Crystal record: ZrTaVN3 (P3m1)

ZrTaVN3 was built from ZrTaMoN3 (P3m1; itself made from MoN by substitution) by replacing Mo by V.

Method
PBE: plane-wave DFT (Quantum ESPRESSO), gave the structure
SevenNet-0: machine-learned potential, relaxed for itself
r2SCAN: meta-GGA DFT (VASP), at the PBE geometry
LDA: plane-wave DFT (VASP), at the PBE geometry

Computing times, on virtual CPUs of a shared server
Method | k-points | One run
PBE (Quantum ESPRESSO) | 11×11×2 | 6.1 min on 8 CPUs
LDA (VASP) | 11×11×2 | not given
r2SCAN (VASP) | 11×11×2 | not given
SevenNet-0 | n/a | under 1 s on 1 CPU
One run is the wall time to compute the 12-atom cell from scratch, at fixed geometry with those k-points, plus any analysis of its bands, orbitals and charges, which differs between methods.

The density of states is a broadened average over interpolated bands, and can be 20% or more from the value at the Fermi level itself. The spins were started parallel, and another order may lie lower.

Structure
The crystal is trigonal (P3m1). Its primitive cell in extended XYZ format, in Å:
12
Lattice="1.4875 0 2.5764 -2.9749 0 0 0 -16.8836 0" pbc="T T T"
N 0 -1.632 1.718
N -1.487 -4.169 0.859
N 0 -6.664 1.718
N -1.487 -9.704 0.859
N 0 -12.796 1.718
N -1.487 -15.646 0.859
Zr 0 -8.221 0
Zr 0 -11.199 0
V 0 -2.968 0
V 0 -5.462 0
Ta 0 -0.228 0
Ta 0 -14.171 0

Properties
Formation energy (eV/atom): PBE gives −1.031, SevenNet-0 gives −1.045
Spin moment per atom (μB): PBE gives 0.14, r2SCAN gives 0.19, LDA gives 0.03
Volume per atom (Å³): PBE gives 10.78, SevenNet-0 gives 10.79
Density of states within 0.4 eV of E_F (states/eV per atom): PBE gives 0.49, r2SCAN gives 0.43, LDA gives 0.57

It has no band gap in PBE, and the states at the Fermi level are mainly V d, Zr d and Ta d.

Stability
At 0 K, SevenNet-0 finds almost no stiffness against one strain.